Computed properties of LaCu2Ga2 (P4/nmm)

This crystal was built from SrCu2Ga2 (P4/nmm) by replacing Sr by La.

How was it computed?
Our DFT code relaxed the cell in PBEsol, with our DFT code's soft PAW datasets, plane waves to 420 eV, Gaussian smearing of 0.1 eV. That geometry also served for r2SCAN-L (VASP). A copy was also relaxed with the hybrid HSE12 (our DFT code) and the machine-learned potential MACE-MPA-0.

Computing times, on virtual CPUs of a shared AMD EPYC server
Method | k-points | One run
PBEsol (our DFT code) | 7×7×3 | 20 s on 1 CPU
r2SCAN-L (VASP) | 7×7×3 | not given
r2SCAN (our DFT code) | 7×7×3 | 23 s on 1 CPU
HSE12 (our DFT code) | 7×7×3 | 55 s on 6 CPUs
MACE-MPA-0 | n/a | under 1 s on 1 CPU
One run is the wall time to compute the 10-atom cell from scratch, at fixed geometry with those k-points, plus any analysis of its bands, orbitals and charges, which differs between methods.

PBEsol: This metal's shear constants change too much with the k-mesh or smearing to give. HSE12 tends to make a metal's bands too wide and its moments too large, so a GGA is often nearer to measurement. HSE12 is a refit of the screened hybrid HSE06, with more exact exchange. r2SCAN-L is an orbital-free form of r2SCAN, which takes the density's Laplacian in place of the kinetic energy density. The density of states is a broadened average over interpolated bands, and can be 20% or more from the value at the Fermi level itself.

Where are the atoms?
The crystal is tetragonal (P4/nmm). Its primitive cell in POSCAR format:
LaCu2Ga2
1.0
4.2382 0 0
0 4.2382 0
0 0 9.9203
Cu Ga La
4 4 2
Direct
0 0 0
0.5 0.5 0
0.5 0 0.6303
0 0.5 0.3697
0 0 0.5
0.5 0.5 0.5
0.5 0 0.8746
0 0.5 0.1254
0.5 0 0.2468
0 0.5 0.7532

What does the calculation predict?
Property | Method and value
Formation energy (eV/atom) | PBEsol gives −0.451, MACE-MPA-0 gives −0.457
Volume per atom (Å³) | PBEsol gives 17.82, HSE12 gives 18.71, MACE-MPA-0 gives 18.77
Bulk modulus (GPa) | PBEsol gives 96, MACE-MPA-0 gives 71
Density of states at E_F (states/eV per atom) | PBEsol gives 0.67, HSE12 gives 0.47, r2SCAN-L gives 0.61
Highest phonon at Γ (cm⁻¹) | PBEsol gives 218, MACE-MPA-0 gives 183

It has no band gap in PBEsol. It has none in HSE12 either.

What is known of its stability?
At 0 K, PBEsol finds no imaginary vibration at the zone centre.